Relaxed structures: MoSi2

The amount of Ta in MoSi2 was varied, by putting it in place of one Mo atom in cells of 27 and 15 atoms. In each cell the atoms and the lattice relaxed.

Ta substituting for Mo in MoSi2 (I4/mmm), 11.1% Ta, relaxed in PBE (GPAW):
{"group": "I4/mmm", "cell": {"a": 9.68, "c": 7.92}, "sites": [["Mo", "8h", 0.1671, 0.1671, 0.5], ["Mo", "8i", 0, 0.3344, 0], ["Si", "4e", 0, 0, 0.3354], ["Si", "16m", 0.1679, 0.1679, 0.166], ["Si", "16n", 0, 0.3333, 0.3349], ["Ta", "2a", 0, 0, 0]]}

Ta substituting for Mo in MoSi2 (I4/mmm), 20% Ta, relaxed in PBE (GPAW):
{"group": "I4/m", "cell": {"a": 7.233, "c": 7.945}, "sites": [["Mo", "8h", 0.0998, 0.3003, 0.5], ["Si", "4e", 0, 0, 0.3356], ["Si", "16i", 0.1006, 0.3023, 0.1658], ["Ta", "2a", 0, 0, 0]]}
